Relaxed structures: Rb4ZnCdPbSn

In Rb4ZnCdPbSn, every Pb atom was replaced by Si or Ge. Each began in the structure of Rb4ZnCdPbSn, and the atoms and the lattice relaxed within its symmetry.

Rb4ZnCdPbSn (Cm), relaxed in HSE06 (VASP):
{"group": "Cm", "cell": {"a": 8.654, "b": 11.559, "c": 6.782, "beta": 90.92}, "sites": [["Cd", "2a", 0.3437, 0, 0.2524], ["Pb", "2a", 0.0945, 0.5, 0.9874], ["Rb", "4b", 0.2003, 0.3289, 0.5001], ["Rb", "4b", 0.4946, 0.3307, 0.9996], ["Sn", "2a", 0.0977, 0, 0.5122], ["Zn", "2a", 0.3424, 0, 0.7487]]}

Rb4ZnCdSiSn (Cm), relaxed in PBEsol (GPAW):
{"group": "Cm", "cell": {"a": 8.184, "b": 11.047, "c": 6.485, "beta": 90.86}, "sites": [["Cd", "2a", 0.3542, 0, 0.232], ["Rb", "4b", 0.1932, 0.3343, 0.5016], ["Rb", "4b", 0.4842, 0.3272, 0], ["Si", "2a", 0.091, 0.5, 0.9862], ["Sn", "2a", 0.1087, 0, 0.5136], ["Zn", "2a", 0.3595, 0, 0.7648]]}

Rb4ZnCdSiSn (Cm), relaxed in r2SCAN (VASP):
{"group": "Cm", "cell": {"a": 8.27, "b": 11.202, "c": 6.605, "beta": 90.99}, "sites": [["Cd", "2a", 0.3545, 0, 0.2311], ["Rb", "4b", 0.1934, 0.3356, 0.5023], ["Rb", "4b", 0.4838, 0.3283, 0.0001], ["Si", "2a", 0.0869, 0.5, 0.985], ["Sn", "2a", 0.1128, 0, 0.5138], ["Zn", "2a", 0.3595, 0, 0.7652]]}

Rb4ZnCdGeSn (Cm), relaxed in PBEsol (GPAW):
{"group": "Cm", "cell": {"a": 8.219, "b": 11.076, "c": 6.496, "beta": 90.85}, "sites": [["Cd", "2a", 0.3526, 0, 0.2336], ["Ge", "2a", 0.0948, 0.5, 0.9862], ["Rb", "4b", 0.1933, 0.3337, 0.5014], ["Rb", "4b", 0.4853, 0.3273, 0.0001], ["Sn", "2a", 0.1065, 0, 0.5135], ["Zn", "2a", 0.357, 0, 0.7635]]}

Rb4ZnCdGeSn (Cm), relaxed in r2SCAN (VASP):
{"group": "Cm", "cell": {"a": 8.304, "b": 11.221, "c": 6.61, "beta": 91.01}, "sites": [["Cd", "2a", 0.3527, 0, 0.2327], ["Ge", "2a", 0.0915, 0.5, 0.9857], ["Rb", "4b", 0.1935, 0.3351, 0.5016], ["Rb", "4b", 0.4842, 0.3283, 0.9997], ["Sn", "2a", 0.1108, 0, 0.5142], ["Zn", "2a", 0.3577, 0, 0.7648]]}

Rb4ZnCdGeSn (Cm), held on the lattice of Rb4ZnCdPbSn, relaxed in HSE06 (VASP):
{"group": "Cm", "cell": {"a": 8.656, "b": 11.558, "c": 6.778, "beta": 90.93}, "sites": [["Cd", "2a", 0.3528, 0, 0.2345], ["Ge", "2a", 0.0823, 0.5, 0.9857], ["Rb", "4b", 0.194, 0.3337, 0.5027], ["Rb", "4b", 0.486, 0.328, 0.9996], ["Sn", "2a", 0.1166, 0, 0.5124], ["Zn", "2a", 0.3565, 0, 0.7626]]}

Rb4ZnCdGeSn (Cm), held on the lattice of Rb4ZnCdPbSn, relaxed in PBEsol (GPAW):
{"group": "Cm", "cell": {"a": 8.468, "b": 11.31, "c": 6.607, "beta": 90.95}, "sites": [["Cd", "2a", 0.3525, 0, 0.2334], ["Ge", "2a", 0.0875, 0.5, 0.9865], ["Rb", "4b", 0.1918, 0.3341, 0.502], ["Rb", "4b", 0.4872, 0.3277, 0.9998], ["Sn", "2a", 0.1132, 0, 0.5129], ["Zn", "2a", 0.3567, 0, 0.7637]]}

Rb4ZnCdGeSn (Cm), held on the lattice of Rb4ZnCdPbSn, relaxed in r2SCAN (VASP):
{"group": "Cm", "cell": {"a": 8.572, "b": 11.463, "c": 6.73, "beta": 91.07}, "sites": [["Cd", "2a", 0.3527, 0, 0.2322], ["Ge", "2a", 0.084, 0.5, 0.9854], ["Rb", "4b", 0.1914, 0.3355, 0.5025], ["Rb", "4b", 0.4864, 0.3286, 0.9997], ["Sn", "2a", 0.1179, 0, 0.5137], ["Zn", "2a", 0.3578, 0, 0.7643]]}
